Mn2OSe (I-42d)

This crystal was derived from Cd2OSe (I-42d) by replacing Cd by Mn.

How was it computed?
Our DFT code relaxed the cell in r2SCAN, with our DFT code's soft PAW datasets, plane waves to 500 eV, Gaussian smearing of 0.1 eV. A copy was also relaxed with the hybrid HSE06 (our DFT code), PBEsol (our DFT code) and the machine-learned potential PET-OMat-S.

Computing times, on virtual CPUs of a shared AMD EPYC server
Method | k-points | One run
r2SCAN (our DFT code) | 9×9×9 | 2.7 min on 2 CPUs
PBEsol (our DFT code) | 9×9×9 | 3.3 min on 1 CPU
mTASK (VASP) | 9×9×9 | not given
r2SCAN (our DFT code, second run) | 9×9×9 | 1.9 min on 4 CPUs
HSE06 (our DFT code) | 9×9×9 | 1.8 min on 16 CPUs
PET-OMat-S | n/a | under 1 s on 1 CPU
PBEsol+DMFT (w2dynamics) | 8×8×8 | not given
One run is the wall time to compute the 8-atom cell from scratch, at fixed geometry with those k-points, plus any analysis of its bands, orbitals and charges, which differs between methods. DMFT's k-points and times are for primitive cells, which can have fewer atoms, and one run covers its bands and all the iterations of its loop.

The formation energy's elemental references include antiferromagnetic fcc Mn. Bulk Mn2OSe was computed with parallel spins. At its relaxed geometry under PBEsol, the lower of two antiparallel starts ends about 380 meV per magnetic atom lower, so the moment, gap and stability given are not the ground state's.

Where are the atoms?
{"space_group": "I-42d (No. 122)", "abc_angstrom": [5.361, 5.361, 10.342], "angles": [90, 90, 90], "sites": [["O", "4a", 0, 0, 0], ["Se", "4b", 0, 0, 0.5], ["Mn", "8d", 0.25, 0.3308, 0.375]]}

Mn has 2 O at 2.07 and 2 Se at 2.57 Å.

What is known of its stability?
At 0 K, r2SCAN finds no imaginary vibration at the zone centre.

What does the calculation predict?
Property | r2SCAN | HSE06 | PBEsol | PET-OMat-S
Band gap (eV) | 0.20 | 1.00 | 0.00 | n/a
Formation energy (eV/atom) | −1.302 | −1.376 | −0.614 | n/a
Spin moment per atom (μB) | 2.50 | 2.50 | 2.42 | n/a
Volume per atom (Å³) | 18.58 | 18.80 | 17.65 | 19.52
Bulk modulus (GPa) | n/a | n/a | 53 | 71
Harmonic-mean electron mass (m_e) | n/a | 0.148 | n/a | n/a

The r2SCAN gap is so narrow that the bands may be crossed or inverted. Dynamical mean-field theory (PBEsol+DMFT in w2dynamics; U = 6.8 eV and J = 0.76 eV on Mn d; a static U of 8 eV on O p and 3 eV on Se p) describes the paramagnet at 600 K. Such results depend on U and J, and a gap is typically 0.6 eV off. The paramagnet is an insulator, whose gap is set by a wide band with few states. It has a gap of about 1.9 eV and unscreened d moments of up to 4.8 μB.